Relaxed structures: Li2HgSiS2Se2

In Li2HgSiS2Se2, every Li atom was replaced by Na, K or Au. Each began in the structure of Li2HgSiS2Se2, and the atoms and the lattice relaxed within its symmetry.

Li2HgSiS2Se2 (C2), relaxed in LDA (GPAW):
{"group": "C2", "cell": {"a": 12.286, "b": 5.534, "c": 5.517, "beta": 115.82}, "sites": [["Hg", "2a", 0, 0.5117, 0], ["Li", "4c", 0.2495, 0.9948, 0.2786], ["S", "4c", 0.1178, 0.2267, 0.3928], ["Se", "4c", 0.1315, 0.7882, 0.8442], ["Si", "2b", 0, 0.0192, 0.5]]}

Na2HgSiS2Se2 (C2), relaxed in PBEsol (our DFT code):
{"group": "C2", "cell": {"a": 12.849, "b": 5.175, "c": 5.687, "beta": 100.93}, "sites": [["Hg", "2a", 0, 0.5666, 0], ["Na", "4c", 0.2389, 0.8512, 0.2716], ["S", "4c", 0.1062, 0.2711, 0.3219], ["Se", "4c", 0.1228, 0.8345, 0.7609], ["Si", "2b", 0, 0.07, 0.5]]}

K2HgSiS2Se2 (C2), relaxed in PBEsol (our DFT code):
{"group": "C2", "cell": {"a": 13.357, "b": 5.548, "c": 5.466, "beta": 91.27}, "sites": [["Hg", "2a", 0, 0.5572, 0], ["K", "4c", 0.2496, 0.3317, 0.7579], ["S", "4c", 0.1025, 0.2815, 0.2902], ["Se", "4c", 0.1108, 0.8449, 0.7242], ["Si", "2b", 0, 0.0771, 0.5]]}

K2HgSiS2Se2 (C2), relaxed in LDA (GPAW):
{"group": "C2", "cell": {"a": 13.082, "b": 5.491, "c": 5.367, "beta": 90.81}, "sites": [["Hg", "2a", 0, 0.5573, 0], ["K", "4c", 0.248, 0.3319, 0.763], ["S", "4c", 0.105, 0.2827, 0.2878], ["Se", "4c", 0.1133, 0.8436, 0.7229], ["Si", "2b", 0, 0.0765, 0.5]]}
